Relaxed structures: Ge3C

One point defect at a time was put into Ge3C: C vacancy; Ge vacancy (site 3 of 3). The perfect cell has 32 atoms. Its lattice was held, and the atoms relaxed.

A neutral C vacancy in Ge3C (P-6m2), 32-atom cell, relaxed in r2SCAN (VASP):
{"group": "P3m1", "cell": {"a": 7.236, "c": 12.306}, "sites": [["C", "1a", 0, 0, 0.9157], ["C", "3d", 0, 0.5, 0.9345], ["C", "3d", 0.5009, 0.0018, 0.0613], ["Ge", "1b", "1/3", "2/3", 0.1185], ["Ge", "1b", "1/3", "2/3", 0.317], ["Ge", "1b", "1/3", "2/3", 0.6817], ["Ge", "1b", "1/3", "2/3", 0.882], ["Ge", "1c", "2/3", "1/3", 0.4114], ["Ge", "1c", "2/3", "1/3", 0.6042], ["Ge", "3d", 0.166, 0.3319, 0.5976], ["Ge", "3d", 0.1664, 0.3328, 0.3997], ["Ge", "3d", 0.3238, 0.1619, 0.8832], ["Ge", "3d", 0.3318, 0.1659, 0.6843], ["Ge", "3d", 0.3413, 0.1706, 0.319], ["Ge", "3d", 0.3839, 0.1919, 0.1222]]}

A neutral C vacancy in Ge3C (P-6m2), 32-atom cell, relaxed in PBEsol (GPAW):
{"group": "P3m1", "cell": {"a": 7.201, "c": 12.38}, "sites": [["C", "1b", "1/3", "2/3", 0.9213], ["C", "3d", 0.3146, 0.1573, 0.0593], ["C", "3d", 0.3158, 0.1579, 0.9361], ["Ge", "1a", 0, 0, 0.4118], ["Ge", "1a", 0, 0, 0.6043], ["Ge", "1c", "2/3", "1/3", 0.104], ["Ge", "1c", "2/3", "1/3", 0.3047], ["Ge", "1c", "2/3", "1/3", 0.6925], ["Ge", "1c", "2/3", "1/3", 0.8944], ["Ge", "3d", 0.1429, 0.2859, 0.12], ["Ge", "3d", 0.1633, 0.3265, 0.3163], ["Ge", "3d", 0.1681, 0.3363, 0.8857], ["Ge", "3d", 0.1687, 0.3373, 0.6871], ["Ge", "3d", 0.5019, 0.0039, 0.5968], ["Ge", "3d", 0.5027, 0.0054, 0.3997]]}

A neutral Ge vacancy (site 3 of 3) in Ge3C (P-6m2), 32-atom cell, relaxed in r2SCAN (VASP):
{"group": "P3m1", "cell": {"a": 7.236, "c": 12.306}, "sites": [["C", "1b", "1/3", "2/3", 0.0666], ["C", "1b", "1/3", "2/3", 0.9389], ["C", "3d", 0.3325, 0.1663, 0.9372], ["C", "3d", 0.3327, 0.1663, 0.0647], ["Ge", "1a", 0, 0, 0.5602], ["Ge", "1c", "2/3", "1/3", 0.1251], ["Ge", "1c", "2/3", "1/3", 0.3239], ["Ge", "1c", "2/3", "1/3", 0.6777], ["Ge", "1c", "2/3", "1/3", 0.8765], ["Ge", "3d", 0.0084, 0.5042, 0.5969], ["Ge", "3d", 0.0136, 0.5068, 0.3988], ["Ge", "3d", 0.132, 0.264, 0.327], ["Ge", "3d", 0.1544, 0.3087, 0.6794], ["Ge", "3d", 0.1661, 0.3322, 0.128], ["Ge", "3d", 0.1662, 0.3324, 0.8777]]}

A neutral Ge vacancy (site 3 of 3) in Ge3C (P-6m2), 32-atom cell, relaxed in PBEsol (GPAW):
{"group": "P3m1", "cell": {"a": 7.201, "c": 12.38}, "sites": [["C", "1b", "1/3", "2/3", 0.0659], ["C", "1b", "1/3", "2/3", 0.9394], ["C", "3d", 0.3327, 0.1664, 0.9387], ["C", "3d", 0.333, 0.1665, 0.0647], ["Ge", "1a", 0, 0, 0.5469], ["Ge", "1c", "2/3", "1/3", 0.124], ["Ge", "1c", "2/3", "1/3", 0.3233], ["Ge", "1c", "2/3", "1/3", 0.6797], ["Ge", "1c", "2/3", "1/3", 0.8791], ["Ge", "3d", 0.012, 0.506, 0.5972], ["Ge", "3d", 0.0209, 0.5104, 0.3988], ["Ge", "3d", 0.1283, 0.2565, 0.3253], ["Ge", "3d", 0.1487, 0.2973, 0.6815], ["Ge", "3d", 0.1654, 0.3309, 0.8805], ["Ge", "3d", 0.1661, 0.3322, 0.1265]]}
